Hexagonal Ti2PdN from first principles

The starting structure is a calculated one, made by putting other elements into a structure from the Materials Project or the Crystallography Open Database and relaxing it with the learned potential PET-OMat.

Structure relaxed by r2SCAN in our DFT code. Relaxed separately: PBEsol (our DFT code).

Computing times, on virtual CPUs of a shared AMD EPYC server
Method | k-points | One run
r2SCAN (our DFT code) | 15×15×3 | 35 s on 1 CPU
PBEsol (our DFT code) | 15×15×3 | 30 s on 1 CPU
MS2 (VASP) | 15×15×3 | not given
mBEEF (VASP) | 15×15×3 | not given
HISS (our DFT code) | 12×12×3 | 52 s on 6 CPUs
HSE06 (our DFT code) | 12×12×3 | 58 s on 6 CPUs
PBEsol+DMFT (w2dynamics) | 18×18×4 | not given
One run is the wall time to compute the 8-atom cell from scratch, at fixed geometry with those k-points, plus any analysis of its bands, orbitals and charges, which differs between methods. DMFT's k-points and times are for primitive cells, which can have fewer atoms, and one run covers its bands and all the iterations of its loop.

The resistivity is only the part that phonons cause in a perfect, ordered crystal, by the Boltzmann equation with harmonic phonons and no thermal expansion. In tests, half of 74 compounds measured 1.1 to 2 times r2SCAN's value, or 1.2 to 2.1 times PBEsol's, in part from their defects. A quarter measured more, carbides often several times as much, and a few about a third less than was computed. The mean over directions is the inverse of the mean conductivity, and is near a polycrystal's value.

data_Ti2PdN
_symmetry_space_group_name_H-M 'P63/mmc'
_symmetry_Int_Tables_number 194
_cell_length_a 2.966
_cell_length_b 2.966
_cell_length_c 13.307
_cell_angle_alpha 90
_cell_angle_beta 90
_cell_angle_gamma 120
loop_
_atom_site_label
_atom_site_fract_x
_atom_site_fract_y
_atom_site_fract_z
N1 0 0 0
Ti1 0.6667 0.3333 0.0883
Pd1 0.3333 0.6667 0.25

At 0 K, r2SCAN finds no imaginary vibration in a supercell of 400 atoms.

Formation energy (eV/atom): r2SCAN gives −1.253, PBEsol gives −1.262
Volume per atom (Å³): r2SCAN gives 12.67, PBEsol gives 12.40
Resistivity from phonons at 300 K (mean over directions), in μΩ cm: r2SCAN gives 35.2, PBEsol gives 30.8
Bulk modulus (GPa): PBEsol gives 204

It has no band gap in r2SCAN, and the states at the Fermi level are mainly Ti d. It has none in HISS or HSE06 either. Dynamical mean-field theory (PBEsol+DMFT in w2dynamics; U = 5.2 eV and J = 0.7 eV on Pd d; U = 4.6 eV and J = 0.57 eV on Ti d; a static U of 6 eV on N p) describes the paramagnet at 600 K. Such results depend on U and J, and some true Mott insulators stay metals. The paramagnet is a Fermi liquid. It has a mass enhancement of 1.2 and no large unscreened d moment.